Relaxed structures: Ba3P2O8

In Ba3P2O8, every O atom was replaced by S or Se. Each began in the structure of Ba3P2O8, and the atoms and the lattice relaxed within its symmetry.

Ba3P2O8 (R-3m), relaxed in r2SCAN+D3(BJ)-ATM:
{"group": "R-3m", "cell": {"a": 5.594, "c": 20.99}, "sites": [["Ba", "3a", 0, 0, 0], ["Ba", "6c", 0, 0, 0.2085], ["O", "6c", 0, 0, 0.3343], ["O", "18h", 0.0325, 0.5162, 0.2339], ["P", "6c", 0, 0, 0.4075]]}

Ba3P2S8 (R-3m), unstable to distortion according to a learned potential, relaxed in PBEsol:
{"group": "R-3m", "cell": {"a": 6.514, "c": 25.862}, "sites": [["Ba", "3a", 0, 0, 0], ["Ba", "6c", 0, 0, 0.2133], ["P", "6c", 0, 0, 0.4096], ["S", "6c", 0, 0, 0.3313], ["S", "18h", 0.0095, 0.5047, 0.7688]]}

Ba3P2S8 (R-3m), unstable to distortion according to a learned potential, relaxed in r2SCAN+D3(BJ)-ATM:
{"group": "R-3m", "cell": {"a": 6.592, "c": 26.048}, "sites": [["Ba", "3a", 0, 0, 0], ["Ba", "6c", 0, 0, 0.213], ["P", "6c", 0, 0, 0.4092], ["S", "6c", 0, 0, 0.3317], ["S", "18h", 0.004, 0.502, 0.7685]]}

Ba3P2Se8 (R-3m), unstable to distortion according to a learned potential, relaxed in PBEsol:
{"group": "R-3m", "cell": {"a": 6.835, "c": 27.062}, "sites": [["Ba", "3a", 0, 0, 0], ["Ba", "6c", 0, 0, 0.2134], ["P", "6c", 0, 0, 0.4101], ["Se", "6c", 0, 0, 0.3296], ["Se", "18h", 0.02, 0.51, 0.7694]]}

Ba3P2Se8 (R-3m), unstable to distortion according to a learned potential, relaxed in r2SCAN+D3(BJ)-ATM:
{"group": "R-3m", "cell": {"a": 6.916, "c": 27.278}, "sites": [["Ba", "3a", 0, 0, 0], ["Ba", "6c", 0, 0, 0.2133], ["P", "6c", 0, 0, 0.4095], ["Se", "6c", 0, 0, 0.3299], ["Se", "18h", 0.0138, 0.5069, 0.7689]]}
